Relaxed structures: TiAlN

Films of TiAlN with (100) faces were cut to different thicknesses. Each has the bulk's composition, and bare surfaces. The in-plane lattice was held at the bulk's, and all atoms relaxed.

The (100) surface of TiAlN (I-4m2), 4.2 Å film, relaxed in r2SCAN:
12
Lattice="4.1722 0 0 0 8.1398 0 0 0 15.0818" pbc="T T F"
N 0 6.121 6.303
Ti 0 8.096 6.443
N 2.086 4.058 6.525
Al 2.086 2.09 6.576
Al 2.086 6.033 6.616
Ti 0 4.125 6.671
Ti 2.086 0.055 8.411
Al 0 1.964 8.466
Al 0 6.16 8.506
Ti 2.086 4.026 8.639
N 0 8.128 8.557
N 2.086 2.052 8.779

The (100) surface of TiAlN (I-4m2), 4.2 Å film, relaxed in PBEsol:
12
Lattice="4.1628 0 0 0 8.0871 0 0 0 15.0818" pbc="T T F"
N 0 6.088 6.293
N 2.081 4.03 6.527
Ti 0 8.044 6.469
Al 2.081 2.059 6.568
Al 2.081 6.008 6.611
Ti 0 4.097 6.664
Ti 2.081 0.054 8.417
Al 0 1.965 8.471
Al 0 6.102 8.513
Ti 2.081 4 8.613
N 0 8.074 8.555
N 2.081 2.045 8.789

The (100) surface of TiAlN (I-4m2), 6.2 Å film, relaxed in r2SCAN:
18
Lattice="4.1722 0 0 0 8.1398 0 0 0 17.1635" pbc="T T F"
N 0 6.163 5.995
N 2.086 4.072 6.381
Ti 0 4.222 6.394
Al 2.086 6.051 6.538
Ti 0 8.05 6.548
Al 2.086 2.082 6.612
Al 0 2.073 8.582
N 2.086 2.078 8.582
Ti 2.086 4.165 8.582
Al 0 5.944 8.582
Ti 2.086 7.968 8.582
N 0 8.063 8.582
Al 2.086 2.082 10.552
Al 2.086 6.051 10.625
Ti 0 8.05 10.615
N 2.086 4.072 10.782
Ti 0 4.222 10.769
N 0 6.163 11.169

The (100) surface of TiAlN (I-4m2), 6.2 Å film, relaxed in PBEsol:
18
Lattice="4.1628 0 0 0 8.0871 0 0 0 17.1635" pbc="T T F"
N 0 6.118 6.102
N 2.081 4.049 6.396
Ti 0 4.16 6.418
Al 2.081 2.059 6.589
Al 2.081 6.02 6.573
Ti 0 8.016 6.564
Al 0 2.072 8.582
N 2.081 2.056 8.582
Ti 2.081 4.097 8.582
Al 0 5.922 8.582
N 0 8.024 8.582
Ti 2.081 7.963 8.582
Al 2.081 2.059 10.574
Al 2.081 6.02 10.59
Ti 0 8.016 10.6
Ti 0 4.16 10.745
N 2.081 4.049 10.767
N 0 6.118 11.061

The (100) surface of TiAlN (I-4m2), 8.3 Å film, relaxed in r2SCAN:
24
Lattice="4.1722 0 0 0 8.1398 0 0 0 19.2453" pbc="T T F"
N 0 6.136 6.03
N 2.086 4.068 6.467
Al 2.086 6.034 6.54
Ti 0 8.046 6.455
Al 2.086 2.109 6.576
Ti 0 4.228 6.577
Ti 2.086 8.088 8.39
Al 0 2.057 8.539
N 0 8.114 8.49
N 2.086 2.023 8.605
Ti 2.086 4.085 8.629
Al 0 6.061 8.666
Ti 0 0.015 10.616
Al 2.086 1.992 10.579
N 0 6.093 10.641
Al 2.086 6.127 10.706
N 2.086 4.044 10.756
Ti 0 4.018 10.855
Ti 2.086 0.158 12.668
Al 0 1.964 12.705
Al 0 6.179 12.669
Ti 2.086 3.976 12.79
N 0 8.138 12.779
N 2.086 2.066 13.215

The (100) surface of TiAlN (I-4m2), 8.3 Å film, relaxed in PBEsol:
24
Lattice="4.1628 0 0 0 8.0871 0 0 0 19.2453" pbc="T T F"
N 0 6.103 6.11
N 2.081 4.042 6.478
Ti 0 8.013 6.482
Al 2.081 2.085 6.569
Ti 0 4.18 6.591
Al 2.081 6.003 6.582
Ti 2.081 8.054 8.424
N 0 8.065 8.494
N 2.081 2.005 8.613
Al 0 2.05 8.554
Ti 2.081 4.04 8.64
Al 0 6.014 8.635
Al 2.081 1.97 10.61
N 0 6.048 10.633
Ti 0 8.083 10.605
Al 2.081 6.094 10.691
Ti 0 4.01 10.821
N 2.081 4.021 10.751
Ti 2.081 0.137 12.655
Al 0 1.959 12.664
Al 0 6.129 12.676
Ti 2.081 3.97 12.763
N 0 8.085 12.768
N 2.081 2.06 13.135
